Crystal record: HfZrNi4Al2 (P-6m2)

This crystal was built from ScZrNi4Al2 (P-6m2) by replacing Sc by Hf.

How was it computed?
r2SCAN: meta-GGA DFT, gave the structure
HSE06: hybrid DFT, relaxed for itself

Computing times, on virtual CPUs of a shared AMD EPYC server
Method | k-points | One run
r2SCAN | 10×10×5 | 68 s on 1 CPU
r2SCAN+rVV10 | 10×10×5 | 34 s on 1 CPU
HSE06 | 8×8×4 | 58 s on 4 CPUs
HSE12s+SOC | 8×8×4 | 2.5 min on 16 CPUs
PBEsol+DMFT (w2dynamics) | 12×12×6 | not given
One run is the wall time to compute the 8-atom cell from scratch, at fixed geometry with those k-points, plus any analysis of its bands, orbitals and charges, which differs between methods. DMFT's k-points and times are for primitive cells, which can have fewer atoms, and one run covers its bands and all the iterations of its loop.

The properties listed below are for a state with no moment on Ni. The resistivity is only the part that phonons cause in a perfect, ordered crystal, by the Boltzmann equation with harmonic phonons and no thermal expansion. In tests, half of 74 compounds measured 1.1 to 2 times r2SCAN's value, or 1.2 to 2.1 times PBEsol's, in part from their defects. A quarter measured more, carbides often several times as much, and a few about a third less than was computed. Spin-orbit coupling is left out, and can matter with Hf: in tests with Ta, W, Re, Ir and Pt, leaving it out put the resistivity 4 to 36% low. The mean over directions is the inverse of the mean conductivity, and is near a polycrystal's value. HSE06 tends to make a metal's bands too wide and its moments too large, so a GGA is often nearer to measurement.

Where are the atoms?
The crystal is hexagonal (P-6m2). Its primitive cell in fractional coordinates:
a, b, c = 4.061, 4.061, 8.029 Å; α, β, γ = 90°, 90°, 120°
Al 0.6667 0.3333 0.2478
Al 0.6667 0.3333 0.7522
Hf 0 0 0
Ni 0 0 0.3321
Ni 0 0 0.6679
Ni 0.3333 0.6667 0.1643
Ni 0.3333 0.6667 0.8357
Zr 0.3333 0.6667 0.5

What does the calculation predict?
Property | r2SCAN | HSE06
Formation energy (eV/atom) | −0.648 | −0.665
Volume per atom (Å³) | 14.34 | 14.33
Resistivity from phonons at 300 K (mean over directions), in μΩ cm | 22.2 | n/a
Bulk modulus (GPa) | n/a | 163

It has no band gap in r2SCAN. It has none in HSE06 or HSE12s+SOC either. Dynamical mean-field theory (PBEsol+DMFT in w2dynamics; U = 8.5 eV and J = 0.93 eV on Ni d) describes the paramagnet at 600 K. Such results depend on U and J. The paramagnet is a Fermi liquid. It has a mass enhancement of 1.1 and no large unscreened d moment.

What is known of its stability?
At 0 K, r2SCAN finds no imaginary vibration in a supercell of 256 atoms.